Computed properties of LiCa5Hg5Sn (Imm2)

LiCa5Hg5Sn was modelled from Ca6Zn5Sn (Immm) by replacing 16.7% of the Ca by Li in an ordered pattern, then replacing Zn by Hg.

Method
The geometry is from r2SCAN (our DFT code, 500 eV cutoff) under symmetry constraints. Values from the hybrid HSE06 (our DFT code), PBEsol (our DFT code) and the machine-learned potential MACE-MPA-0 follow a separate relaxation.

Computing times, on virtual CPUs of a shared Intel Xeon server
Method | k-points | One run
r2SCAN (our DFT code) | 6×6×6 | 3.6 min on 2 CPUs
r2SCAN (VASP) | 6×6×6 | not given
PBEsol (our DFT code) | 6×6×6 | 3.9 min on 1 CPU
r2SCAN+D3(BJ)-ATM (our DFT code) | 6×6×6 | 4.5 min on 2 CPUs
HISS (our DFT code) | 6×6×6 | 2.1 min on 16 CPUs
HSE06 (our DFT code) | 6×6×6 | 2.1 min on 16 CPUs
MACE-MPA-0 | n/a | under 1 s on 1 CPU
One run is the wall time to compute the 12-atom cell from scratch, at fixed geometry with those k-points, plus any analysis of its bands, orbitals and charges, which differs between methods.

HSE06 tends to make a metal's bands too wide and its moments too large, so a GGA is often nearer to measurement. The density of states is a broadened average over interpolated bands, and can be 20% or more from the value at the Fermi level itself.

Structure
Orthorhombic, Imm2 (No. 44), with a = 5.196 Å, b = 15.677 Å, c = 7.523 Å
Li 2a (0, 0, 0.753)
Ca 2a (0, 0, 0.244), 4d (0, 0.3360, 0.749), 4d (0, 0.3279, 0.253)
Hg 2b (0, 1/2, 0.475), 4d (0, 0.1598, 0.989), 4d (0, 0.1600, 0.512)
Sn 2b (0, 1/2, 0.024)

Properties
Property | Method and value
Formation energy (eV/atom) | r2SCAN gives −0.573, HSE06 gives −0.533, PBEsol gives −0.589, MACE-MPA-0 gives −0.526
Volume per atom (Å³) | r2SCAN gives 25.53, HSE06 gives 26.21, PBEsol gives 24.68, MACE-MPA-0 gives 26.55
Bulk modulus (GPa) | MACE-MPA-0 gives 29
Density of states within 0.4 eV of E_F (states/eV per atom) | r2SCAN gives 0.47, HSE06 gives 0.43, PBEsol gives 0.51

It has no band gap in r2SCAN. It has none in HISS or HSE06 either.

Stability
At 0 K, MACE-MPA-0 finds no imaginary vibration in a supercell of 48 atoms.